Relaxed structures: Ge3Si3N8

In Ge3Si3N8, one N atom in 16 (site 6 of 8) was replaced by C, O or S. All runs used one cell of 28 atoms, in which the atoms and the lattice relaxed.

C substituting for N (site 6 of 8) in Ge3Si3N8 (Pm), 1 in 16, spin-polarized, relaxed in PBEsol (VASP):
28
Lattice="0 -6.0281 0 7.8842 0 -0.0085 -3.9494 3.0141 6.801" pbc="T T T"
N 5.453 -3.014 0.177
N 5.416 0 0.179
Ge 5.387 -4.517 1.179
Ge 5.387 -1.512 1.179
Si 2.282 -4.486 1.556
Si 2.282 -1.542 1.556
N 1.403 -3.014 1.999
C 1.407 0 2.05
N 3.896 -4.492 2.235
N 3.896 -1.536 2.235
N -1.038 -4.515 2.321
N -1.038 -1.514 2.321
Si -0.207 -3.014 2.754
Si -0.269 0 2.82
Ge 4.206 -1.512 4.037
Ge 4.206 1.512 4.037
N -0.08 -3.014 4.501
N -0.099 0 4.546
N 5.048 0 4.621
N 5.044 -3.014 4.654
N 2.486 -1.505 4.661
N 2.486 1.505 4.661
Ge 1.618 -3.014 5.164
Ge 1.616 0 5.165
Si -1.403 -3.014 5.646
Si -1.428 0 5.653
N -1.433 -1.502 6.595
N -1.433 1.502 6.595

O substituting for N (site 6 of 8) in Ge3Si3N8 (Pm), 1 in 16, relaxed in PBEsol (VASP):
28
Lattice="0 -6.0489 0 7.8765 0 0.017 -3.9234 3.0245 6.7839" pbc="T T T"
N 5.389 -3.024 0.206
N 5.402 0 0.215
Ge 5.383 -4.532 1.208
Ge 5.383 -1.517 1.208
Si 2.286 -4.475 1.562
Si 2.286 -1.574 1.562
N 1.406 -3.024 2.02
O 1.404 0 2.017
N -0.97 -4.543 2.272
N 3.872 -4.546 2.256
N -0.97 -1.506 2.272
N 3.872 -1.502 2.256
Si -0.196 -3.024 2.765
Si -0.248 0 2.794
Ge 4.21 -1.513 4.061
Ge 4.21 1.513 4.061
N -0.068 -3.024 4.505
N -0.063 0 4.512
N 5.066 -3.024 4.635
N 5.075 0 4.624
N 2.5 -1.512 4.691
N 2.5 1.512 4.691
Ge 1.634 -3.024 5.184
Ge 1.641 0 5.186
Si -1.397 -3.024 5.632
Si -1.398 0 5.637
N -1.433 -1.514 6.59
N -1.433 1.514 6.59

S substituting for N (site 6 of 8) in Ge3Si3N8 (Pm), 1 in 16, relaxed in PBEsol (VASP):
28
Lattice="0 -6.0834 0 7.9471 0 -0.12 -4.0776 3.0417 6.9619" pbc="T T T"
N 5.514 -3.042 0.138
N 5.491 0 0.141
Ge 5.382 -4.559 1.141
Ge 5.382 -1.525 1.141
Si 2.389 -4.256 1.393
Si 2.389 -1.828 1.393
S 1.208 0 1.756
N 1.27 -3.042 2.05
N 3.889 -4.572 2.216
N 3.889 -1.511 2.216
N -1.178 -4.54 2.491
N -1.178 -1.543 2.491
Si -0.307 -3.042 2.886
Si -0.536 0 3.009
Ge 4.182 -1.518 4.034
Ge 4.182 1.518 4.034
N -0.106 -3.042 4.612
N 5.031 -3.042 4.601
N 5.085 0 4.57
N -0.113 0 4.657
N 2.492 -1.518 4.772
N 2.492 1.518 4.772
Ge 1.609 -3.042 5.271
Ge 1.618 0 5.27
Si -1.478 -3.042 5.704
Si -1.461 0 5.757
N -1.482 -1.526 6.635
N -1.482 1.526 6.635
